Relaxed structures: LiYS2

In LiYS2, every Li atom was replaced by Na or Cs. Each began in the structure of LiYS2, and the atoms and the lattice relaxed within its symmetry.

LiYS2 (R-3m), relaxed in r2SCAN (VASP):
{"group": "R-3m", "cell": {"a": 3.904, "c": 18.475}, "sites": [["Li", "3a", 0, 0, 0], ["S", "6c", 0, 0, 0.2502], ["Y", "3b", 0, 0, 0.5]]}

LiYS2 (R-3m), relaxed in vdW-DF3-opt2 (Quantum ESPRESSO):
{"group": "R-3m", "cell": {"a": 3.88, "c": 18.304}, "sites": [["Li", "3a", 0, 0, 0], ["S", "6c", 0, 0, 0.2511], ["Y", "3b", 0, 0, 0.5]]}

CsYS2 (R-3m), relaxed in LDA (VASP):
{"group": "R-3m", "cell": {"a": 3.994, "c": 23.566}, "sites": [["Cs", "3a", 0, 0, 0], ["S", "6c", 0, 0, 0.2283], ["Y", "3b", 0, 0, 0.5]]}

CsYS2 (R-3m), relaxed in vdW-DF3-opt2 (Quantum ESPRESSO):
{"group": "R-3m", "cell": {"a": 4.051, "c": 23.93}, "sites": [["Cs", "3a", 0, 0, 0], ["S", "6c", 0, 0, 0.228], ["Y", "3b", 0, 0, 0.5]]}
